Relaxed structures: CsP2H3O6

In CsP2H3O6, one P atom in 4 (site 2 of 2) was replaced by Si, S or Sb. All runs used one cell of 24 atoms, in which the atoms and the lattice relaxed.

CsP2H3O6 (P-1), relaxed in PBEsol:
{"group": "P-1", "cell": {"a": 7.441, "b": 7.569, "c": 7.889, "alpha": 88.92, "beta": 64.42, "gamma": 61.85}, "sites": [["Cs", "2i", 0.0446, 0.2951, 0.2697], ["H", "2i", 0.0781, 0.7939, 0.2677], ["H", "2i", 0.3772, 0.2259, 0.8259], ["H", "2i", 0.4633, 0.7055, 0.682], ["O", "2i", 0.1354, 0.2083, 0.634], ["O", "2i", 0.2356, 0.7937, 0.2021], ["O", "2i", 0.3354, 0.8325, 0.6476], ["O", "2i", 0.3426, 0.4125, 0.8757], ["O", "2i", 0.3824, 0.4459, 0.2852], ["O", "2i", 0.3924, 0.076, 0.8012], ["P", "2i", 0.347, 0.0318, 0.6358], ["P", "2i", 0.4528, 0.5714, 0.1439]]}

CsP2H3O6 (P-1), relaxed in HISS:
{"group": "P-1", "cell": {"a": 7.501, "b": 7.611, "c": 7.944, "alpha": 88.74, "beta": 64.52, "gamma": 61.97}, "sites": [["Cs", "2i", 0.0388, 0.3068, 0.2715], ["H", "2i", 0.0949, 0.7907, 0.2606], ["H", "2i", 0.3786, 0.2166, 0.8229], ["H", "2i", 0.4529, 0.7184, 0.6806], ["O", "2i", 0.1428, 0.2046, 0.6296], ["O", "2i", 0.2434, 0.7875, 0.1978], ["O", "2i", 0.3374, 0.8372, 0.647], ["O", "2i", 0.3457, 0.4115, 0.8791], ["O", "2i", 0.3892, 0.4451, 0.2792], ["O", "2i", 0.3923, 0.0771, 0.7955], ["P", "2i", 0.3477, 0.0344, 0.6327], ["P", "2i", 0.4573, 0.5678, 0.1411]]}

Si substituting for P (site 2 of 2) in CsP2H3O6 (P-1), 1 in 4, spin-polarized, relaxed in PBEsol:
24
Lattice="7.4736 -0.0633 -0.1069 3.6315 6.7356 -0.2231 3.3065 -1.7067 6.876" pbc="T T T"
O 7.561 3.659 0.687
H 8.056 4.64 0.867
Si 5.992 3.632 1.004
O 8.632 5.812 1.035
O 5.281 5.051 1.271
H 4.345 4.947 1.74
Cs 2.25 1.47 1.754
O 5.387 2.435 1.88
H 5.999 1.563 2.093
P 9.643 5.888 2.191
O 10.552 4.67 2.328
O 6.758 0.486 2.445
O 7.652 4.478 4.14
P 4.796 -0.899 4.247
O 3.798 0.253 4.256
H 8.237 3.643 4.413
O 9.028 2.485 4.738
H 10.155 0.082 4.823
Cs 12.083 3.51 4.814
O 9.158 0.001 5.333
O 5.783 -0.881 5.477
H 6.324 0.017 5.574
P 8.483 1.373 5.619
O 6.985 1.272 5.822

Si substituting for P (site 2 of 2) in CsP2H3O6 (P-1), 1 in 4, spin-polarized, relaxed in HSE06:
24
Lattice="7.5497 -0.052 -0.1139 3.6798 6.8391 -0.2238 3.3325 -1.7205 6.9796" pbc="T T T"
O 7.624 3.744 0.726
H 8.124 4.67 0.905
Si 6.067 3.692 1.034
O 8.753 5.879 1.084
O 5.336 5.085 1.299
Cs 2.272 1.474 1.783
H 4.427 5.012 1.761
O 5.486 2.483 1.884
H 6.051 1.626 2.092
P 9.76 5.991 2.22
O 10.669 4.793 2.383
O 6.804 0.483 2.468
O 7.762 4.604 4.172
P 4.848 -0.871 4.271
O 3.854 0.255 4.302
H 8.313 3.807 4.442
O 9.113 2.524 4.841
H 10.178 0.118 4.938
Cs 12.212 3.58 4.913
O 9.251 0.053 5.417
O 5.818 -0.879 5.513
H 6.352 -0.033 5.623
P 8.569 1.422 5.693
O 7.102 1.29 5.94

Si substituting for P (site 2 of 2) in CsP2H3O6 (P-1), 1 in 4, spin-polarized, relaxed in HISS:
24
Lattice="7.52 -0.0636 -0.1167 3.6545 6.8107 -0.2317 3.3185 -1.7282 6.9182" pbc="T T T"
O 7.592 3.727 0.699
H 8.101 4.632 0.865
Si 6.052 3.678 1.033
O 8.746 5.851 1.047
O 5.322 5.059 1.291
Cs 2.265 1.478 1.774
H 4.42 4.998 1.75
O 5.486 2.474 1.878
H 6.039 1.624 2.092
P 9.726 5.96 2.192
O 10.626 4.766 2.364
O 6.793 0.471 2.47
O 7.717 4.564 4.08
P 4.818 -0.884 4.216
O 3.828 0.231 4.244
H 8.252 3.771 4.359
O 9.047 2.485 4.789
H 10.111 0.087 4.886
Cs 12.135 3.54 4.856
O 9.198 0.033 5.366
O 5.765 -0.898 5.462
H 6.299 -0.066 5.588
P 8.513 1.389 5.634
O 7.064 1.255 5.905

S substituting for P (site 2 of 2) in CsP2H3O6 (P-1), 1 in 4, spin-polarized, relaxed in PBEsol:
24
Lattice="7.5777 0.1 -0.3888 3.838 6.767 -0.7972 3.0541 -2.0678 6.8675" pbc="T T T"
S 5.974 3.592 0.394
O 8.705 5.762 0.379
O 7.46 3.549 0.476
H 8.169 4.891 0.494
O 5.451 4.923 0.801
H 11.656 4.973 1.109
O 5.368 2.509 1.217
H 6.321 1.255 1.4
O 6.86 0.402 1.548
Cs 2.217 1.262 1.584
O 10.792 4.875 1.66
P 5.931 -0.681 2.328
O 7.691 4.315 3.973
O 3.633 -0.064 4.085
P 4.684 -1.217 4.223
H 8.3 3.456 4.178
Cs 12.333 3.546 4.176
H 10.268 -0.09 4.251
O 9.108 2.336 4.412
O 9.067 -0.178 4.856
O 6.94 1.219 5.225
P 8.459 1.185 5.166
H 6.274 0.011 5.274
O 5.717 -0.909 5.378

S substituting for P (site 2 of 2) in CsP2H3O6 (P-1), 1 in 4, spin-polarized, relaxed in HSE06:
24
Lattice="7.6321 0.0858 -0.3431 3.8502 6.807 -0.7422 3.1274 -2.0458 6.9902" pbc="T T T"
S 5.995 3.618 0.434
O 7.466 3.598 0.529
O 8.766 5.806 0.535
H 8.229 4.964 0.628
O 5.455 4.933 0.817
H 11.685 5.003 1.226
O 5.402 2.547 1.253
H 6.371 1.237 1.464
O 6.887 0.4 1.622
Cs 2.229 1.297 1.623
O 10.855 4.933 1.787
P 5.983 -0.676 2.407
O 7.814 4.356 4.121
O 3.702 -0.08 4.195
P 4.761 -1.209 4.321
H 8.397 3.519 4.325
H 10.425 -0.083 4.409
Cs 12.468 3.563 4.378
O 9.211 2.352 4.582
O 9.207 -0.139 5.045
P 8.58 1.206 5.336
H 6.35 -0.016 5.381
O 7.071 1.211 5.377
O 5.791 -0.898 5.461

S substituting for P (site 2 of 2) in CsP2H3O6 (P-1), 1 in 4, spin-polarized, relaxed in HISS:
24
Lattice="7.6038 0.0772 -0.341 3.8283 6.773 -0.746 3.1171 -2.0506 6.9291" pbc="T T T"
S 5.971 3.589 0.423
O 7.431 3.551 0.513
O 8.744 5.747 0.52
H 8.206 4.912 0.6
O 5.452 4.9 0.809
O 5.372 2.53 1.236
H 11.652 4.976 1.231
H 6.349 1.223 1.459
O 6.856 0.393 1.628
Cs 2.214 1.284 1.614
O 10.822 4.909 1.778
P 5.964 -0.69 2.393
O 3.672 -0.11 4.125
O 7.788 4.32 4.066
P 4.743 -1.215 4.273
H 10.389 -0.117 4.335
H 8.361 3.489 4.274
Cs 12.43 3.536 4.325
O 9.177 2.317 4.537
O 9.143 -0.16 4.995
H 6.306 -0.005 5.343
O 7.04 1.214 5.333
P 8.539 1.184 5.286
O 5.745 -0.878 5.414

Sb substituting for P (site 2 of 2) in CsP2H3O6 (P-1), 1 in 4, relaxed in PBEsol:
24
Lattice="7.5875 -0.0473 0.0597 3.6991 6.8322 -0.0708 3.509 -1.6444 7.1132" pbc="T T T"
O 7.92 3.706 0.892
Sb 6.005 3.66 0.994
H 8.315 4.652 1.179
O 8.888 5.941 1.398
O 5.561 5.37 1.752
Cs 2.345 1.565 1.892
H 4.608 5.239 2.137
O 5.531 2.546 2.483
P 9.898 6.011 2.541
H 6.132 1.675 2.551
O 6.947 0.506 2.713
O 10.801 4.79 2.7
P 4.96 -0.908 4.44
O 3.927 0.254 4.394
O 7.857 4.593 4.514
H 8.419 3.713 4.697
O 9.156 2.518 4.933
H 10.574 0.098 4.964
Cs 12.392 3.754 5.267
O 9.301 0.036 5.536
O 5.876 -0.812 5.714
P 8.598 1.363 5.737
H 6.424 0.089 5.788
O 7.114 1.327 6.006

Sb substituting for P (site 2 of 2) in CsP2H3O6 (P-1), 1 in 4, relaxed in HSE06:
24
Lattice="7.713 -0.0263 0.0927 3.7791 6.9083 -0.0359 3.5926 -1.6293 7.2347" pbc="T T T"
O 7.999 3.795 0.937
Sb 6.094 3.703 1.039
H 8.399 4.68 1.254
O 9.053 6.017 1.526
O 5.655 5.408 1.784
Cs 2.341 1.604 1.951
H 4.732 5.315 2.163
H 6.239 1.777 2.629
O 5.716 2.65 2.587
P 10.086 6.093 2.623
O 7.047 0.498 2.76
O 10.968 4.876 2.791
P 5.083 -0.886 4.507
O 4.039 0.259 4.464
O 8.058 4.702 4.645
H 8.581 3.846 4.835
H 10.867 0.141 5.071
O 9.31 2.568 5.117
Cs 12.651 3.871 5.447
O 9.51 0.102 5.69
O 5.974 -0.777 5.788
H 6.534 0.072 5.872
P 8.771 1.391 5.868
O 7.308 1.33 6.152

Sb substituting for P (site 2 of 2) in CsP2H3O6 (P-1), 1 in 4, relaxed in HISS:
24
Lattice="7.6943 -0.0324 0.1064 3.7642 6.8774 -0.043 3.5987 -1.6409 7.1576" pbc="T T T"
O 7.968 3.767 0.927
Sb 6.081 3.684 1.036
H 8.388 4.639 1.224
O 9.065 5.971 1.484
O 5.664 5.379 1.774
Cs 2.32 1.613 1.94
H 4.748 5.309 2.151
H 6.238 1.77 2.621
O 5.722 2.635 2.568
P 10.075 6.051 2.591
O 7.043 0.48 2.742
O 10.953 4.843 2.767
O 4.033 0.236 4.403
P 5.072 -0.9 4.451
O 8.044 4.662 4.56
H 8.548 3.806 4.766
H 10.846 0.121 5.014
O 9.264 2.531 5.073
Cs 12.624 3.861 5.405
O 9.488 0.086 5.642
O 5.949 -0.792 5.727
H 6.509 0.046 5.832
P 8.748 1.361 5.831
O 7.297 1.288 6.124
